Computed properties of LaY3O4Br2I2 (I4mm)

LaY3O4Br2I2 was modelled from Y2O2BrI (P4mm) by replacing 25% of the Y by La in an ordered pattern.

Method
r2SCAN+D3(BJ): meta-GGA DFT (our DFT code), gave the structure
HSE06+D3(BJ): hybrid DFT (our DFT code), relaxed for itself
rVV10: plane-wave DFT (our DFT code), relaxed for itself

Computing times, on virtual CPUs of a shared AMD EPYC server
Method | k-points | One run
r2SCAN+D3(BJ) (our DFT code) | 4×4×4 | 51 s on 1 CPU
r2SCAN+D3(BJ) (VASP) | 4×4×4 | not given
rVV10 (our DFT code) | 4×4×4 | 39 s on 1 CPU
r2SCAN+D3(BJ)-ATM (our DFT code) | 4×4×4 | 58 s on 2 CPUs
DD-r2SCANH (VASP) | 3×3×3 | not given
HSE06+D3(BJ) (our DFT code) | 3×3×3 | 1.9 min on 1 CPU
One run is the wall time to compute the 12-atom cell from scratch, at fixed geometry with those k-points, plus any analysis of its bands, orbitals and charges, which differs between methods. One run of DD-r2SCANH (VASP) leaves out the run for its permittivity. Semilocal runs correct the energies, forces and stresses of HSE06+D3(BJ) (our DFT code) for a coarse k-mesh, and a single run's time leaves them out.

Spin-orbit coupling is left out of the properties listed below, though the crystal holds I. The formation energy's elemental references include the Br2 molecule and the I2 molecule. HSE06+D3(BJ) (our DFT code): In tests on layered crystals, this functional made a layer's own lattice about 1% too small, and put the layers about 3% too close. The HSE06+D3(BJ) k-mesh is coarse, which can put its gap about 0.05 eV off.

Structure
Tetragonal, I4mm (No. 107), with a = 5.576 Å, c = 17.400 Å
O 8c (0.254, 0.254, 0.0678)
Br 4b (0, 1/2, 0.4069)
La 2a (0, 0, 0.9935)
Y 2a (0, 0, 0.5059), 4b (0, 1/2, 0.1293)
I 2a (0, 0, 0.2373), 2a (0, 0, 0.7393)

Properties
Property | r2SCAN+D3(BJ) | HSE06+D3(BJ) | rVV10
Band gap (eV) | 3.97 | 4.59 | 3.36
Formation energy (eV/atom) | −3.274 | −3.231 | −3.119
Volume per atom (Å³) | 22.54 | 21.33 | 22.96
Bulk modulus (GPa) | n/a | 43 | 39
Harmonic-mean electron mass (m_e) | 1.702 | 1.926 | 1.803
Harmonic-mean hole mass (m_e) | 0.84 | 0.79 | 0.85

In r2SCAN+D3(BJ) the gap is indirect; the valence edge is mainly I p; the conduction edge is mainly Y d.

Stability
At 0 K, r2SCAN+D3(BJ) finds no imaginary vibration at the zone centre. Its r2SCAN+D3(BJ) energy of mixing from Y2O2BrI and La2O2BrI in the P4mm structure is +6 meV/atom.